Monoclinic Ru4SiGe from first principles

Ru4SiGe was built from Ru2Si (Pnma) by making a 2 + 2 superlattice of Si and Ge (010) planes.

Method
Our DFT code relaxed the cell in r2SCAN, with our DFT code's soft PAW datasets, plane waves to 500 eV, Gaussian smearing of 0.1 eV. That geometry also served for the hybrid HSE06 (our DFT code). A copy was also relaxed with PBEsol (our DFT code) and the machine-learned potential MACE-MPA-0.

Computing times, on virtual CPUs of a shared Intel Xeon server
Method | k-points | One run
r2SCAN (our DFT code) | 6×4×4 | 4.6 min on 2 CPUs
r2SCAN (VASP) | 6×4×4 | not given
PBEsol (our DFT code) | 6×4×4 | 2.1 min on 2 CPUs
HSE06 (our DFT code) | 6×4×4 | 4 min on 12 CPUs
MACE-MPA-0 | n/a | under 1 s on 1 CPU
One run is the wall time to compute the 24-atom cell from scratch, at fixed geometry with those k-points, plus any analysis of its bands, orbitals and charges, which differs between methods.

HSE06 tends to make a metal's bands too wide and its moments too large, so a GGA is often nearer to measurement. The density of states is a broadened average over interpolated bands, and can be 20% or more from the value at the Fermi level itself.

Structure
{"space_group": "P21/c (No. 14)", "abc_angstrom": [8.106, 7.463, 5.303], "angles": [90, 90, 90], "sites": [["Ge", "4e", 0.3764, 0.4017, 0.3063], ["Si", "4e", 0.1259, 0.9007, 0.2052], ["Ru", "4e", 0.6344, 0.2166, 0.0145], ["Ru", "4e", 0.1163, 0.2118, 0.0148], ["Ru", "4e", 0.3723, 0.0649, 0.331], ["Ru", "4e", 0.1232, 0.5629, 0.1654]]}

Stability
At 0 K, PBEsol finds no imaginary vibration at the zone centre.

Properties
Property | r2SCAN | HSE06 | PBEsol | MACE-MPA-0
Formation energy (eV/atom) | −0.244 | n/a | −0.276 | −0.248
Volume per atom (Å³) | 13.37 | n/a | 13.22 | 13.61
Bulk modulus (GPa) | n/a | n/a | 273 | 292
Density of states within 0.4 eV of E_F (states/eV per atom) | 0.77 | 0.53 | 0.82 | n/a
Shear modulus (GPa) | n/a | n/a | 108 | 98
Debye temperature from elasticity (K) | n/a | n/a | 451 | 434

It has no band gap in r2SCAN, and the states at the Fermi level are mainly Ru d. It has none in HSE06 either.